Crystal record: TiMo3N4 (C2/m)

This crystal was derived from NbMo3N4 (C2/m; itself made from MoN by substitution) by replacing Nb by Ti.

VASP relaxed the cell in PBEsol, with PBE PAW potentials (N, Ti_sv, Mo_sv), a 520 eV cutoff, Gaussian smearing of 0.1 eV. A copy was also relaxed with the machine-learned potential PET-OMAD-S and r2SCAN (our DFT code).

Computing times, on virtual CPUs of a shared Intel Xeon (Granite Rapids) server
Method | k-points | One run
PBEsol (VASP) | 13×9×13 | not given
r2SCAN (our DFT code) | 13×9×13 | 2.3 min on 2 CPUs
PET-OMAD-S | n/a | under 1 s on 1 CPU
One run is the wall time to compute the 8-atom cell from scratch, at fixed geometry with those k-points, plus any analysis of its bands, orbitals and charges, which differs between methods.

The density of states is a broadened average over interpolated bands, and can be 20% or more from the value at the Fermi level itself.

The crystal is monoclinic (C2/m). Its primitive cell in JSON:
{"lattice_angstrom": [[0.0, 2.8341, 0.0], [-1.9482, 0.0, 4.4899], [4.1467, -1.417, 4.4846]], "species": ["N", "N", "N", "N", "Ti", "Mo", "Mo", "Mo"], "fractional": [[0.6241, 0.7076, 0.2482], [0.3759, 0.2924, 0.7518], [0.122, 0.2148, 0.244], [0.878, 0.7852, 0.756], [0.5, 0.5, 0.0], [0.0, 0.0, 0.0], [0.2514, 0.7493, 0.5029], [0.7486, 0.2507, 0.4971]]}

At 0 K, PET-OMAD-S finds it unstable, with imaginary vibration in a supercell of 32 atoms (down to 85i cm⁻¹).

Property | PBEsol | PET-OMAD-S | r2SCAN
Formation energy (eV/atom) | −0.941 | −0.911 | −0.823
Volume per atom (Å³) | 9.69 | 9.71 | 9.86
Bulk modulus (GPa) | n/a | 320 | n/a
Density of states at E_F (states/eV per atom) | 0.39 | n/a | 0.39

It has no band gap in PBEsol, and the states at the Fermi level are mainly Mo d.